Relaxed structures: ZrTi2SnTe8

A uniaxial stress strained ZrTi2SnTe8 along [010]. Positive strain is tensile. Indices refer to the conventional cell of the ordered crystal (C2/m). The atoms and the rest of the lattice relaxed, so that the only stress is the imposed one.

ZrTi2SnTe8 (C2/m), -0.75% uniaxial strain along [010], relaxed in PBE+D3(BJ) (VASP):
{"group": "C2/m", "cell": {"a": 12.627, "b": 7.755, "c": 9.236, "beta": 132.01}, "sites": [["Sn", "2a", 0, 0, 0], ["Te", "4i", 0.0382, 0.5, 0.3451], ["Te", "4i", 0.0442, 0, 0.3551], ["Te", "8j", 0.2313, 0.2584, 0.1842], ["Ti", "4f", 0.25, 0.25, 0.5], ["Zr", "2b", 0, 0.5, 0]]}

ZrTi2SnTe8 (C2/m), -1.5% uniaxial strain along [010], relaxed in PBE+D3(BJ) (VASP):
{"group": "C2/m", "cell": {"a": 12.667, "b": 7.697, "c": 9.24, "beta": 131.91}, "sites": [["Sn", "2a", 0, 0, 0], ["Te", "4i", 0.0382, 0.5, 0.3449], ["Te", "4i", 0.0441, 0, 0.355], ["Te", "8j", 0.2314, 0.2583, 0.1843], ["Ti", "4f", 0.25, 0.25, 0.5], ["Zr", "2b", 0, 0.5, 0]]}

ZrTi2SnTe8 (C2/m), -2.25% uniaxial strain along [010], relaxed in PBE+D3(BJ) (VASP):
{"group": "C2/m", "cell": {"a": 12.71, "b": 7.638, "c": 9.243, "beta": 131.83}, "sites": [["Sn", "2a", 0, 0, 0], ["Te", "4i", 0.0382, 0.5, 0.3448], ["Te", "4i", 0.0441, 0, 0.355], ["Te", "8j", 0.2315, 0.2581, 0.1844], ["Ti", "4f", 0.25, 0.25, 0.5], ["Zr", "2b", 0, 0.5, 0]]}

ZrTi2SnTe8 (C2/m), -2.25% uniaxial strain along [010], other dimensions held, relaxed in PBE+D3(BJ) (VASP):
{"group": "C2/m", "cell": {"a": 12.589, "b": 7.638, "c": 9.232, "beta": 132.11}, "sites": [["Sn", "2a", 0, 0, 0], ["Te", "4i", 0.0361, 0.5, 0.343], ["Te", "4i", 0.0418, 0, 0.353], ["Te", "8j", 0.2336, 0.258, 0.1862], ["Ti", "4f", 0.25, 0.25, 0.5], ["Zr", "2b", 0, 0.5, 0]]}
